Crystal record: TaWCr2 (P4/mmm)

The starting structure is a calculated one from the Alexandria database (agm003177166).

How was it computed?
Structure relaxed by r2SCAN in our DFT code. Relaxed separately: PBEsol (our DFT code), the machine-learned potential PET-OMat-S and MS-PBEl (VASP).

Computing times, on virtual CPUs of a shared AMD EPYC server
Method | k-points | One run
r2SCAN (our DFT code) | 9×9×12 | 38 s on 1 CPU
r2SCAN (VASP) | 9×9×12 | not given
PBEsol (our DFT code) | 9×9×12 | 31 s on 1 CPU
MS-PBEl (VASP) | 9×9×12 | not given
r2SCAN+rVV10 (our DFT code) | 9×9×12 | 23 s on 1 CPU
HSE06 (our DFT code) | 9×9×11 | 81 s on 6 CPUs
PET-OMat-S | n/a | under 1 s on 1 CPU
PBEsol+DMFT (w2dynamics) | 12×8×8 | not given
One run is the wall time to compute the 4-atom cell from scratch, at fixed geometry with those k-points, plus any analysis of its bands, orbitals and charges, which differs between methods. DMFT's k-points and times are for primitive cells, which can have fewer atoms, and one run covers its bands and all the iterations of its loop.

The properties listed below are for a state with no moment on Cr. MS-PBEl is a meta-GGA “made simple”, meant for molecules on metals. The density of states is a broadened average over interpolated bands, and can be 20% or more from the value at the Fermi level itself.

What does the calculation predict?
Property | Method and value
Formation energy (eV/atom) | r2SCAN gives 0.095, PBEsol gives −0.021, PET-OMat-S gives −0.026, MS-PBEl gives 0.022
Bulk modulus (GPa) | PBEsol gives 271, PET-OMat-S gives 245
Density of states within 0.4 eV of E_F (states/eV per atom) | r2SCAN gives 0.60, PBEsol gives 0.61, MS-PBEl gives 0.62
Shear modulus (GPa) | PBEsol gives 113, PET-OMat-S gives 95

The hybrid HSE06 in our DFT code disagrees on the formation energy, giving 0.434 eV/atom.

What is known of its stability?
At 0 K, PBEsol finds no imaginary vibration at the zone centre. In r2SCAN it is unstable against its elements.

Where are the atoms?
Tetragonal, P4/mmm (No. 123), with a = 4.305 Å, c = 3.044 Å
Cr 2e (0, 1/2, 1/2)
Ta 1a (0, 0, 0)
W 1c (1/2, 1/2, 0)